Computed properties of NbMo (P2/m)

The starting structure is that of Mo (Im-3m), with 1/2 of the Mo replaced by Nb in one ordered arrangement.

How was it computed?
The geometry is from PBEsol (GPAW, 500 eV cutoff) under symmetry constraints. Values from the machine-learned potential MACE-MPA-0 follow a separate relaxation.

Computing times, on virtual CPUs of a shared server
Method | k-points | One run
PBEsol (GPAW) | 13×8×5 | 2.5 min on 6 CPUs
r2SCAN (VASP) | 13×8×5 | not given
MACE-MPA-0 | n/a | under 1 s on 1 CPU
One run is the wall time to compute the 6-atom cell from scratch, at fixed geometry with those k-points, plus any analysis of its bands, orbitals and charges, which differs between methods.

The density of states is a broadened average over interpolated bands, and can be 20% or more from the value at the Fermi level itself.

Where are the atoms?
The crystal is monoclinic, P2/m (No. 10), with a = 2.785 Å, b = 4.501 Å, c = 7.792 Å, β = 90.2°. Its sites are Nb 1g (1/2, 0, 1/2), 2n (0.167, 1/2, 0.675); Mo 2m (0.164, 0, 0.160), 1e (1/2, 1/2, 0).

What does the calculation predict?
Formation energy (eV/atom): PBEsol gives −0.072, MACE-MPA-0 gives −0.059
Volume per atom (Å³): PBEsol gives 16.28, MACE-MPA-0 gives 16.88
Bulk modulus (GPa): MACE-MPA-0 gives 247
Density of states at E_F (states/eV per atom): PBEsol gives 0.61

It has no band gap in PBEsol, and the states at the Fermi level are mainly Nb d and Mo d.

What has been measured?
A sample of this composition has been made, with a cell that fits Im-3m (Goud, 2023).

What is known of its stability?
At 0 K, MACE-MPA-0 finds no imaginary vibration in a supercell of 48 atoms.